Relaxed structures: NaLiMn2O4

In NaLiMn2O4, every Na atom was replaced by K, Ag or In. Each began in the structure of NaLiMn2O4, and the atoms and the lattice relaxed within its symmetry.

AgLiMn2O4 (Pmm2), held on the lattice of NaLiMn2O4, spin-polarized, relaxed in PBEsol (VASP):
{"group": "Pmm2", "cell": {"a": 2.829, "b": 4.74, "c": 6.04}, "sites": [["Ag", "1a", 0, 0, 0.6223], ["Li", "1d", 0.5, 0.5, 0.3712], ["Mn", "1a", 0, 0, 0.1309], ["Mn", "1d", 0.5, 0.5, 0.8713], ["O", "1b", 0, 0.5, 0.0929], ["O", "1b", 0, 0.5, 0.6555], ["O", "1c", 0.5, 0, 0.3317], ["O", "1c", 0.5, 0, 0.9243]]}
